Relaxed structures: KAs4O6Cl

In KAs4O6Cl, every Cl atom was replaced by Br or I. Each began in the structure of KAs4O6Cl, and the atoms and the lattice relaxed within its symmetry.

KAs4O6Br (P6/mmm), relaxed in PBE (GPAW):
{"group": "P6/mmm", "cell": {"a": 5.35, "c": 9.314}, "sites": [["As", "4h", "1/3", "2/3", 0.2049], ["Br", "1a", 0, 0, 0], ["K", "1b", 0, 0, 0.5], ["O", "6i", 0, 0.5, 0.3124]]}

KAs4O6I (P6/mmm), relaxed in PBE (GPAW):
{"group": "P6/mmm", "cell": {"a": 5.37, "c": 9.592}, "sites": [["As", "4h", "1/3", "2/3", 0.2132], ["I", "1a", 0, 0, 0], ["K", "1b", 0, 0, 0.5], ["O", "6i", 0, 0.5, 0.3175]]}

KAs4O6Br (P6/mmm), held on the lattice of KAs4O6Cl, relaxed in PBE (GPAW):
{"group": "P6/mmm", "cell": {"a": 5.339, "c": 9.216}, "sites": [["As", "4h", "1/3", "2/3", 0.2048], ["Br", "1a", 0, 0, 0], ["K", "1b", 0, 0, 0.5], ["O", "6i", 0, 0.5, 0.3136]]}
